Relaxed structures: TiWO5

Hydrostatic pressure was applied to TiWO5. The atoms and the lattice relaxed at each pressure.

TiWO5 (I4mm), unstable to distortion according to a learned potential, relaxed in vdW-DF-cx (SIESTA):
{"group": "I4mm", "cell": {"a": 5.166, "c": 9.18}, "sites": [["O", "2a", 0, 0, 0.0018], ["O", "8c", 0.2479, 0.2479, 0.2502], ["Ti", "2a", 0, 0, 0.7982], ["W", "2a", 0, 0, 0.1992]]}

TiWO5 (I4mm), at 4 GPa, relaxed in r2SCAN (VASP):
{"group": "I4mm", "cell": {"a": 5.126, "c": 9.023}, "sites": [["O", "2a", 0, 0, 0.0008], ["O", "8c", 0.2478, 0.2478, 0.2507], ["Ti", "2a", 0, 0, 0.7965], ["W", "2a", 0, 0, 0.1998]]}

TiWO5 (I4mm), at 4 GPa, relaxed in PBEsol (Quantum ESPRESSO):
{"group": "I4mm", "cell": {"a": 5.097, "c": 9.011}, "sites": [["O", "2a", 0, 0, 0.001], ["O", "8c", 0.2478, 0.2478, 0.2506], ["Ti", "2a", 0, 0, 0.7974], ["W", "2a", 0, 0, 0.1991]]}

TiWO5 (I4mm), at 4 GPa, relaxed in LDA (VASP):
{"group": "I4mm", "cell": {"a": 5.086, "c": 8.991}, "sites": [["O", "2a", 0, 0, 0.0002], ["O", "8c", 0.2485, 0.2485, 0.2507], ["Ti", "2a", 0, 0, 0.7975], ["W", "2a", 0, 0, 0.1993]]}

TiWO5 (I4mm), at 4 GPa, relaxed in vdW-DF-cx (SIESTA):
{"group": "I4mm", "cell": {"a": 5.15, "c": 8.955}, "sites": [["O", "2a", 0, 0, 0.0003], ["O", "8c", 0.248, 0.248, 0.251], ["Ti", "2a", 0, 0, 0.7948], ["W", "2a", 0, 0, 0.2009]]}

TiWO5 (I4mm), at 8 GPa, relaxed in r2SCAN (VASP):
{"group": "I4mm", "cell": {"a": 5.116, "c": 8.8}, "sites": [["O", "2a", 0, 0, 0.9993], ["O", "8c", 0.2477, 0.2477, 0.2516], ["Ti", "2a", 0, 0, 0.7925], ["W", "2a", 0, 0, 0.2016]]}

TiWO5 (I4mm), at 8 GPa, relaxed in PBEsol (Quantum ESPRESSO):
{"group": "I4mm", "cell": {"a": 5.087, "c": 8.791}, "sites": [["O", "2a", 0, 0, 0.9994], ["O", "8c", 0.2477, 0.2477, 0.2516], ["Ti", "2a", 0, 0, 0.7934], ["W", "2a", 0, 0, 0.2008]]}

TiWO5 (I4mm), at 8 GPa, relaxed in LDA (VASP):
{"group": "I4mm", "cell": {"a": 5.079, "c": 8.76}, "sites": [["O", "2a", 0, 0, 0.9985], ["O", "8c", 0.2484, 0.2484, 0.2518], ["Ti", "2a", 0, 0, 0.7931], ["W", "2a", 0, 0, 0.2011]]}

TiWO5 (I4mm), at 8 GPa, relaxed in vdW-DF-cx (SIESTA):
{"group": "I4mm", "cell": {"a": 5.144, "c": 8.697}, "sites": [["O", "2a", 0, 0, 0.9984], ["O", "8c", 0.2478, 0.2478, 0.2522], ["Ti", "2a", 0, 0, 0.7895], ["W", "2a", 0, 0, 0.2032]]}

TiWO5 (I4mm), at 12 GPa, relaxed in r2SCAN (VASP):
{"group": "I4mm", "cell": {"a": 5.116, "c": 8.529}, "sites": [["O", "2a", 0, 0, 0.9972], ["O", "8c", 0.2475, 0.2475, 0.2531], ["Ti", "2a", 0, 0, 0.7862], ["W", "2a", 0, 0, 0.204]]}

TiWO5 (I4mm), at 12 GPa, relaxed in PBEsol (Quantum ESPRESSO):
{"group": "I4mm", "cell": {"a": 5.09, "c": 8.506}, "sites": [["O", "2a", 0, 0, 0.997], ["O", "8c", 0.2473, 0.2473, 0.2534], ["Ti", "2a", 0, 0, 0.7863], ["W", "2a", 0, 0, 0.2031]]}

TiWO5 (I4mm), at 12 GPa, relaxed in LDA (VASP):
{"group": "I4mm", "cell": {"a": 5.087, "c": 8.439}, "sites": [["O", "2a", 0, 0, 0.9957], ["O", "8c", 0.2479, 0.2479, 0.2539], ["Ti", "2a", 0, 0, 0.7846], ["W", "2a", 0, 0, 0.2039]]}

TiWO5 (I4mm), at 12 GPa, relaxed in vdW-DF-cx (SIESTA):
{"group": "I4mm", "cell": {"a": 5.149, "c": 8.361}, "sites": [["O", "2a", 0, 0, 0.9955], ["O", "8c", 0.2475, 0.2475, 0.2545], ["Ti", "2a", 0, 0, 0.7802], ["W", "2a", 0, 0, 0.2062]]}

TiWO5 (I4mm), at 16 GPa, relaxed in r2SCAN (VASP):
{"group": "I4mm", "cell": {"a": 5.127, "c": 8.161}, "sites": [["O", "2a", 0, 0, 0.9939], ["O", "8c", 0.2472, 0.2472, 0.2559], ["Ti", "2a", 0, 0, 0.7748], ["W", "2a", 0, 0, 0.2076]]}

TiWO5 (I4mm), at 16 GPa, relaxed in PBEsol (Quantum ESPRESSO):
{"group": "I4mm", "cell": {"a": 5.106, "c": 8.069}, "sites": [["O", "2a", 0, 0, 0.9926], ["O", "8c", 0.2468, 0.2468, 0.2571], ["Ti", "2a", 0, 0, 0.7717], ["W", "2a", 0, 0, 0.2072]]}

TiWO5 (I4mm), at 16 GPa, relaxed in LDA (VASP):
{"group": "I4mm", "cell": {"a": 5.11, "c": 7.906}, "sites": [["O", "2a", 0, 0, 0.9903], ["O", "8c", 0.2475, 0.2475, 0.2587], ["Ti", "2a", 0, 0, 0.7655], ["W", "2a", 0, 0, 0.2094]]}

TiWO5 (I4mm), at 16 GPa, relaxed in vdW-DF-cx (SIESTA):
{"group": "I4mm", "cell": {"a": 5.16, "c": 7.9}, "sites": [["O", "2a", 0, 0, 0.991], ["O", "8c", 0.2474, 0.2474, 0.2585], ["Ti", "2a", 0, 0, 0.7637], ["W", "2a", 0, 0, 0.2112]]}
